Relaxed structures: Ag16Br4SI11

A second S atom was put on I sites at different distances from the first, in S-doped Ag4BrI3. All runs used one cell of 32 atoms, in which the atoms and the lattice relaxed.

Ag16Br4SI11 (P3m1), relaxed in PBEsol:
{"group": "P3m1", "cell": {"a": 8.91, "c": 14.634}, "sites": [["Ag", "1a", 0, 0, 0.0252], ["Ag", "1a", 0, 0, 0.508], ["Ag", "1c", "2/3", "1/3", 0.2494], ["Ag", "1c", "2/3", "1/3", 0.7451], ["Ag", "3d", 0.003, 0.5015, 0.5068], ["Ag", "3d", 0.005, 0.5025, 0.0022], ["Ag", "3d", 0.1461, 0.2922, 0.2444], ["Ag", "3d", 0.1667, 0.3334, 0.7451], ["Br", "1a", 0, 0, 0.6896], ["Br", "3d", 0.0005, 0.5002, 0.6895], ["I", "1c", "2/3", "1/3", 0.4417], ["I", "1c", "2/3", "1/3", 0.9347], ["I", "3d", 0.0082, 0.5041, 0.1919], ["I", "3d", 0.1621, 0.3242, 0.9344], ["I", "3d", 0.1661, 0.3321, 0.4379], ["S", "1a", 0, 0, 0.1885]]}

Ag8Br2SI5 (Cm), close pair, relaxed in PBEsol:
{"group": "Cm", "cell": {"a": 15.293, "b": 8.705, "c": 14.656, "beta": 90.44}, "sites": [["Ag", "2a", 0.1608, 0.5, 0.9707], ["Ag", "2a", 0.1609, 0, 0.9707], ["Ag", "2a", 0.1655, 0, 0.4942], ["Ag", "2a", 0.1656, 0.5, 0.4942], ["Ag", "2a", 0.3135, 0, 0.7582], ["Ag", "2a", 0.3135, 0.5, 0.7583], ["Ag", "2a", 0.3332, 0, 0.2501], ["Ag", "2a", 0.3332, 0.5, 0.25], ["Ag", "4b", 0.0842, 0.25, 0.2514], ["Ag", "4b", 0.1053, 0.25, 0.7682], ["Ag", "4b", 0.4173, 0.25, 0.9946], ["Ag", "4b", 0.4195, 0.2501, 0.4929], ["Br", "2a", 0.1684, 0, 0.3135], ["Br", "2a", 0.1684, 0.5, 0.3135], ["Br", "4b", 0.4187, 0.25, 0.3116], ["I", "2a", 0.3256, 0.5, 0.0624], ["I", "2a", 0.3257, 0, 0.0624], ["I", "2a", 0.3334, 0.5, 0.5645], ["I", "2a", 0.3335, 0, 0.5644], ["I", "4b", 0.0839, 0.25, 0.5702], ["I", "4b", 0.0856, 0.25, 0.0638], ["I", "4b", 0.4205, 0.25, 0.8064], ["S", "2a", 0.1642, 0.5, 0.8078], ["S", "2a", 0.1643, 0, 0.8078]]}

Ag8Br2SI5 (P3m1), far pair, relaxed in PBEsol:
{"group": "P3m1", "cell": {"a": 8.799, "c": 14.57}, "sites": [["Ag", "1a", 0, 0, 0.0304], ["Ag", "1a", 0, 0, 0.5035], ["Ag", "1c", "2/3", "1/3", 0.2765], ["Ag", "1c", "2/3", "1/3", 0.741], ["Ag", "3d", 0.0036, 0.5018, 0.0042], ["Ag", "3d", 0.1487, 0.2975, 0.2488], ["Ag", "3d", 0.1681, 0.3362, 0.7435], ["Ag", "3d", 0.5192, 0.0384, 0.4961], ["Br", "1a", 0, 0, 0.6872], ["Br", "3d", 0.0007, 0.5003, 0.683], ["I", "1c", "2/3", "1/3", 0.9311], ["I", "3d", 0.1614, 0.3229, 0.9337], ["I", "3d", 0.1703, 0.3407, 0.442], ["I", "3d", 0.5001, 0.0001, 0.1935], ["S", "1a", 0, 0, 0.1941], ["S", "1c", "2/3", "1/3", 0.4412]]}
